Relaxed structures: Tl3SCl

In Tl3SCl, every S atom was replaced by O, Se or Te. Each began in the structure of Tl3SCl, and the atoms and the lattice relaxed within its symmetry.

Tl3OCl (C2/m), relaxed in rVV10:
{"group": "C2/m", "cell": {"a": 12.404, "b": 3.756, "c": 11.274, "beta": 96.51}, "sites": [["Cl", "4i", 0.1254, 0.5, 0.4212], ["O", "4i", 0.2353, 0.5, 0.1269], ["Tl", "4i", 0.1058, 0, 0.1895], ["Tl", "4i", 0.1332, 0, 0.6363], ["Tl", "4i", 0.1384, 0.5, 0.9202]]}

Tl3SeCl (C2/m), relaxed in rVV10:
{"group": "C2/m", "cell": {"a": 12.186, "b": 4.304, "c": 12.742, "beta": 100.7}, "sites": [["Cl", "4i", 0.1207, 0.5, 0.4161], ["Se", "4i", 0.2476, 0, 0.8438], ["Tl", "4i", 0.0921, 0, 0.2211], ["Tl", "4i", 0.112, 0.5, 0.9279], ["Tl", "4i", 0.1254, 0, 0.5985]]}

Tl3TeCl (C2/m), relaxed in rVV10:
{"group": "C2/m", "cell": {"a": 11.98, "b": 4.532, "c": 13.475, "beta": 102.23}, "sites": [["Cl", "4i", 0.1156, 0.5, 0.4189], ["Te", "4i", 0.2469, 0, 0.8388], ["Tl", "4i", 0.0841, 0, 0.2381], ["Tl", "4i", 0.1049, 0.5, 0.9276], ["Tl", "4i", 0.1289, 0, 0.5878]]}

Tl3SeCl (C2/m), held on the lattice of Tl3SCl, relaxed in r2SCAN+rVV10:
{"group": "C2/m", "cell": {"a": 12.254, "b": 4.057, "c": 12.127, "beta": 98.37}, "sites": [["Cl", "4i", 0.1315, 0.5, 0.4219], ["Se", "4i", 0.2451, 0.5, 0.1535], ["Tl", "4i", 0.0869, 0, 0.2197], ["Tl", "4i", 0.1124, 0.5, 0.9274], ["Tl", "4i", 0.1206, 0, 0.6051]]}

Tl3SeCl (C2/m), held on the lattice of Tl3SCl, relaxed in rVV10:
{"group": "C2/m", "cell": {"a": 12.28, "b": 4.177, "c": 12.351, "beta": 99.63}, "sites": [["Cl", "4i", 0.1272, 0.5, 0.4198], ["Se", "4i", 0.2484, 0.5, 0.1553], ["Tl", "4i", 0.0889, 0, 0.2219], ["Tl", "4i", 0.1106, 0.5, 0.9268], ["Tl", "4i", 0.1211, 0, 0.6023]]}
